Relaxed structures: Li4ZnN2

In Li4ZnN2, every Zn atom was replaced by Cd or Hg. Each began in the structure of Li4ZnN2, and the atoms and the lattice relaxed within its symmetry.

Li4ZnN2 (R-3m), relaxed in PBEsol (VASP):
{"group": "R-3m", "cell": {"a": 3.604, "c": 19.013}, "sites": [["Li", "6c", 0, 0, 0.2017], ["Li", "6c", 0, 0, 0.4181], ["N", "6c", 0, 0, 0.0962], ["Zn", "3a", 0, 0, 0]]}

Li4ZnN2 (R-3m), relaxed in AM05 (Quantum ESPRESSO):
{"group": "R-3m", "cell": {"a": 3.632, "c": 19.041}, "sites": [["Li", "6c", 0, 0, 0.2017], ["Li", "6c", 0, 0, 0.4174], ["N", "6c", 0, 0, 0.0958], ["Zn", "3a", 0, 0, 0]]}

Li4ZnN2 (R-3m), relaxed in TM (VASP):
{"group": "R-3m", "cell": {"a": 3.577, "c": 19.086}, "sites": [["Li", "6c", 0, 0, 0.202], ["Li", "6c", 0, 0, 0.4181], ["N", "6c", 0, 0, 0.0966], ["Zn", "3a", 0, 0, 0]]}

Li4ZnN2 (R-3m), relaxed in r2SCAN+D3(BJ) (GPAW):
{"group": "R-3m", "cell": {"a": 3.59, "c": 19.01}, "sites": [["Li", "6c", 0, 0, 0.2021], ["Li", "6c", 0, 0, 0.4182], ["N", "6c", 0, 0, 0.0959], ["Zn", "3a", 0, 0, 0]]}

Li4CdN2 (R-3m), relaxed in PBEsol (VASP):
{"group": "R-3m", "cell": {"a": 3.598, "c": 20.425}, "sites": [["Cd", "3a", 0, 0, 0], ["Li", "6c", 0, 0, 0.1998], ["Li", "6c", 0, 0, 0.4249], ["N", "6c", 0, 0, 0.1012]]}

Li4CdN2 (R-3m), relaxed in AM05 (Quantum ESPRESSO):
{"group": "R-3m", "cell": {"a": 3.628, "c": 20.4}, "sites": [["Cd", "3a", 0, 0, 0], ["Li", "6c", 0, 0, 0.1998], ["Li", "6c", 0, 0, 0.4247], ["N", "6c", 0, 0, 0.1007]]}

Li4CdN2 (R-3m), relaxed in r2SCAN+D3(BJ) (GPAW):
{"group": "R-3m", "cell": {"a": 3.583, "c": 20.407}, "sites": [["Cd", "3a", 0, 0, 0], ["Li", "6c", 0, 0, 0.2001], ["Li", "6c", 0, 0, 0.425], ["N", "6c", 0, 0, 0.1007]]}

Li4HgN2 (R-3m), relaxed in PBEsol (VASP):
{"group": "R-3m", "cell": {"a": 3.603, "c": 20.45}, "sites": [["Hg", "3a", 0, 0, 0], ["Li", "6c", 0, 0, 0.1992], ["Li", "6c", 0, 0, 0.4234], ["N", "6c", 0, 0, 0.1015]]}

Li4HgN2 (R-3m), relaxed in AM05 (Quantum ESPRESSO):
{"group": "R-3m", "cell": {"a": 3.636, "c": 20.411}, "sites": [["Hg", "3a", 0, 0, 0], ["Li", "6c", 0, 0, 0.1991], ["Li", "6c", 0, 0, 0.4229], ["N", "6c", 0, 0, 0.1009]]}

Li4HgN2 (R-3m), relaxed in TM (VASP):
{"group": "R-3m", "cell": {"a": 3.575, "c": 20.559}, "sites": [["Hg", "3a", 0, 0, 0], ["Li", "6c", 0, 0, 0.1995], ["Li", "6c", 0, 0, 0.4238], ["N", "6c", 0, 0, 0.102]]}

Li4HgN2 (R-3m), relaxed in r2SCAN+D3(BJ) (GPAW):
{"group": "R-3m", "cell": {"a": 3.585, "c": 20.519}, "sites": [["Hg", "3a", 0, 0, 0], ["Li", "6c", 0, 0, 0.1994], ["Li", "6c", 0, 0, 0.4236], ["N", "6c", 0, 0, 0.1013]]}
